Tl2MgCl4 (I4/mmm)

Tl2MgCl4 was derived from K2MgCl4 (I4/mmm) by replacing K by Tl.

PBEsol: plane-wave DFT (VASP), gave the structure
G0W0@PBE: many-body GW (VASP), at the PBEsol geometry
PET-OMAD-S: machine-learned potential, relaxed for itself
rSCAN: meta-GGA DFT (GPAW), relaxed for itself

The G0W0@PBE gap is rough, as its k-mesh is coarse. Spin-orbit coupling is left out of the properties listed below, though the crystal holds Tl.

The crystal is tetragonal (I4/mmm). Its primitive cell in extended XYZ format, in Å:
7
Lattice="0 -4.9032 0 -4.9032 0 0 2.4516 -2.4516 -7.828" pbc="T T T"
Mg 0 0 0
Cl 0 -4.903 -2.485
Cl -2.452 -2.452 -5.343
Cl 0 -2.452 0
Cl -2.452 0 0
Tl 0 -4.903 -5.588
Tl -2.452 -2.452 -2.24

Mg has 6 Cl at 2.45 to 2.48 Å.

At 0 K, PBEsol finds a vibration that is very soft or unstable.

Property | Method and value
Band gap (eV) | PBEsol gives 3.65, G0W0@PBE gives 5.45, rSCAN gives 4.18
Formation energy (eV/atom) | PBEsol gives −1.374, PET-OMAD-S gives −1.373
Volume per atom (Å³) | PBEsol gives 26.89, PET-OMAD-S gives 26.86, rSCAN gives 27.60
Bulk modulus (GPa) | PBEsol gives 28, PET-OMAD-S gives 28
Harmonic-mean hole mass (m_e) | PBEsol gives 0.70
Mean electronic permittivity | PBEsol gives 3.89
Shear modulus (GPa) | PBEsol gives 8, PET-OMAD-S gives 8

In PBEsol the gap is indirect; the valence edge is mainly Cl p and Tl s; the conduction edge is mainly Tl p and Mg s.

Computing times, on virtual CPUs of a shared server
Method | k-points | One run
PBEsol (VASP) | 5×5×5 | not given
rSCAN (GPAW) | 5×5×5 | 9.1 min on 8 CPUs
HSE06@PBE (GPAW) | 3×3×3 | 2.8 min on 2 CPUs
G0W0@PBE (VASP) | 2×2×2 | not given
PET-OMAD-S | n/a | 1.3 s on 1 CPU
One run is the wall time to compute the 7-atom cell from scratch, at fixed geometry with those k-points, plus any analysis of its bands, orbitals and charges, which differs between methods.